Relaxed structures: MgFe2

One point defect at a time was put into MgFe2: Mg vacancy; Fe-on-Mg antisite; Fe vacancy (site 2 of 2). The perfect cell has 36 atoms. Its lattice was held, and the atoms relaxed.

MgFe2 (P63/mmc), spin-polarized, relaxed in PBEsol:
{"group": "P6_3/mmc", "cell": {"a": 4.785, "c": 7.846}, "sites": [["Fe", "2a", 0, 0, 0], ["Fe", "6h", 0.1677, 0.3355, 0.75], ["Mg", "4f", "1/3", "2/3", 0.0625]]}

A neutral Mg vacancy in MgFe2 (P63/mmc), 36-atom cell, spin-polarized, relaxed in r2SCAN:
{"group": "P31m", "cell": {"a": 8.649, "c": 8.049}, "sites": [["Fe", "3c", 0, 0.1689, 0.2537], ["Fe", "3c", 0, 0.3328, 0.5005], ["Fe", "3c", 0, 0.3345, 0.9999], ["Fe", "3c", 0, 0.4986, 0.7517], ["Fe", "6d", 0.1649, 0.4988, 0.2487], ["Fe", "6d", 0.1661, 0.3353, 0.7485], ["Mg", "1a", 0, 0, 0.568], ["Mg", "2b", "1/3", "2/3", 0.5604], ["Mg", "2b", "1/3", "2/3", 0.94], ["Mg", "3c", 0, 0.6664, 0.4391], ["Mg", "3c", 0, 0.6735, 0.0585]]}

A neutral Mg vacancy in MgFe2 (P63/mmc), 36-atom cell, spin-polarized, relaxed in PBEsol:
{"group": "P31m", "cell": {"a": 8.288, "c": 7.846}, "sites": [["Fe", "3c", 0, 0.1641, 0.2507], ["Fe", "3c", 0, 0.333, 0.4972], ["Fe", "3c", 0, 0.3365, 0.0024], ["Fe", "3c", 0, 0.5013, 0.7508], ["Fe", "6d", 0.1656, 0.3338, 0.7505], ["Fe", "6d", 0.1686, 0.5023, 0.2492], ["Mg", "1a", 0, 0, 0.5741], ["Mg", "2b", "1/3", "2/3", 0.5628], ["Mg", "2b", "1/3", "2/3", 0.9384], ["Mg", "3c", 0, 0.6674, 0.437], ["Mg", "3c", 0, 0.6789, 0.058]]}

A neutral Fe-on-Mg antisite in MgFe2 (P63/mmc), 36-atom cell, spin-polarized, relaxed in r2SCAN:
{"group": "P31m", "cell": {"a": 8.649, "c": 8.049}, "sites": [["Fe", "1a", 0, 0, 0.9418], ["Fe", "3c", 0, 0.165, 0.2437], ["Fe", "3c", 0, 0.3313, 0.9995], ["Fe", "3c", 0, 0.3325, 0.4995], ["Fe", "3c", 0, 0.4977, 0.7495], ["Fe", "6d", 0.1621, 0.3272, 0.7529], ["Fe", "6d", 0.1645, 0.4987, 0.2504], ["Mg", "1a", 0, 0, 0.5671], ["Mg", "2b", "1/3", "2/3", 0.5614], ["Mg", "2b", "1/3", "2/3", 0.9396], ["Mg", "3c", 0, 0.6677, 0.4392], ["Mg", "3c", 0, 0.6722, 0.0582]]}

A neutral Fe-on-Mg antisite in MgFe2 (P63/mmc), 36-atom cell, spin-polarized, relaxed in PBEsol:
{"group": "P31m", "cell": {"a": 8.288, "c": 7.846}, "sites": [["Fe", "1a", 0, 0, 0.938], ["Fe", "3c", 0, 0.1631, 0.2455], ["Fe", "3c", 0, 0.3294, 0.9996], ["Fe", "3c", 0, 0.3325, 0.4996], ["Fe", "3c", 0, 0.4987, 0.7495], ["Fe", "6d", 0.1616, 0.8335, 0.7527], ["Fe", "6d", 0.1673, 0.5012, 0.2499], ["Mg", "1a", 0, 0, 0.5662], ["Mg", "2b", "1/3", "2/3", 0.5639], ["Mg", "2b", "1/3", "2/3", 0.9373], ["Mg", "3c", 0, 0.6673, 0.4378], ["Mg", "3c", 0, 0.6706, 0.0607]]}

A neutral Fe vacancy (site 2 of 2) in MgFe2 (P63/mmc), 36-atom cell, spin-polarized, relaxed in r2SCAN:
{"group": "Amm2", "cell": {"a": 8.049, "b": 14.981, "c": 8.649}, "sites": [["Fe", "2b", 0.5, 0, 0.4956], ["Fe", "4c", 0.2446, 0, 0.3259], ["Fe", "4d", 0, 0.0829, 0.4198], ["Fe", "4d", 0, 0.0857, 0.9202], ["Fe", "4d", 0, 0.1665, 0.6681], ["Fe", "4d", 0, 0.2498, 0.916], ["Fe", "4e", 0.5, 0.0825, 0.2511], ["Fe", "4e", 0.5, 0.0836, 0.7488], ["Fe", "4e", 0.5, 0.1651, 0.9993], ["Fe", "4e", 0.5, 0.2479, 0.7517], ["Fe", "8f", 0.2496, 0.1649, 0.8352], ["Mg", "4c", 0.188, 0, 0.6654], ["Mg", "4c", 0.3141, 0, 0.9982], ["Mg", "8f", 0.1908, 0.1695, 0.1676], ["Mg", "8f", 0.3105, 0.166, 0.4996]]}

A neutral Fe vacancy (site 2 of 2) in MgFe2 (P63/mmc), 36-atom cell, spin-polarized, relaxed in PBEsol:
{"group": "Amm2", "cell": {"a": 7.846, "b": 14.354, "c": 8.288}, "sites": [["Fe", "2b", 0.5, 0, 0.5017], ["Fe", "4c", 0.2505, 0, 0.3379], ["Fe", "4d", 0, 0.081, 0.4183], ["Fe", "4d", 0, 0.0833, 0.9118], ["Fe", "4d", 0, 0.1642, 0.6635], ["Fe", "4d", 0, 0.2492, 0.4144], ["Fe", "4e", 0.5, 0.0826, 0.75], ["Fe", "4e", 0.5, 0.0841, 0.2477], ["Fe", "4e", 0.5, 0.1663, 0.0021], ["Fe", "4e", 0.5, 0.2498, 0.2503], ["Fe", "8f", 0.2515, 0.1662, 0.8339], ["Mg", "4c", 0.1886, 0, 0.6667], ["Mg", "4c", 0.3117, 0, 0.0004], ["Mg", "8f", 0.187, 0.1665, 0.1676], ["Mg", "8f", 0.3123, 0.1666, 0.5]]}
